ZrSiC2 (P-6m2)

This crystal was derived from GeSiC2 (Cm; itself made from C by substitution) by replacing Ge by Zr.

How was it computed?
The geometry is from rev-vdW-DF2 (Quantum ESPRESSO, 60 Ry cutoff) under symmetry constraints. Single-point runs followed with r2SCAN (GPAW).

Computing times, on virtual CPUs of a shared server
Method | k-points | One run
rev-vdW-DF2 (Quantum ESPRESSO) | 12×12×5 | 2.7 min on 2 CPUs
r2SCAN (GPAW) | 12×12×5 | not given
One run is the wall time to compute the 4-atom cell from scratch, at fixed geometry with those k-points, plus any analysis of its bands, orbitals and charges, which differs between methods.

The cell's proportions changed by 27% as it relaxed. A machine-learned potential finds that this structure, once disturbed, distorts and gains at least 763 meV per atom. The density of states is a broadened average over interpolated bands, and can be 20% or more from the value at the Fermi level itself. The formation energy's elemental references include diamond-cubic C. The Fermi velocity is from interpolated bands, which at times puts it 10 to 20% too low.

Where are the atoms?
The crystal is hexagonal (P-6m2). Its primitive cell in POSCAR format:
ZrSiC2
1.0
3.0045 -1.7347 0
3.0045 1.7347 0
0 0 5.9387
C Si Zr
2 1 1
Direct
0.3333 0.3333 0.25
0.6667 0.6667 0.75
0 0 0.75
0 0 0.25

What is known of its stability?
In rev-vdW-DF2 it is unstable against its elements.

What does the calculation predict?
Method | Formation energy (eV/atom) | Volume per atom (Å³) | Density of states at E_F (states/eV per atom) | Mean Fermi velocity (10⁵ m/s)
rev-vdW-DF2 | 0.775 | 15.48 | 0.38 | 3.1
r2SCAN | n/a | n/a | 0.30 | 3.2

It has no band gap in rev-vdW-DF2, and the states at the Fermi level are mainly C p and Zr d.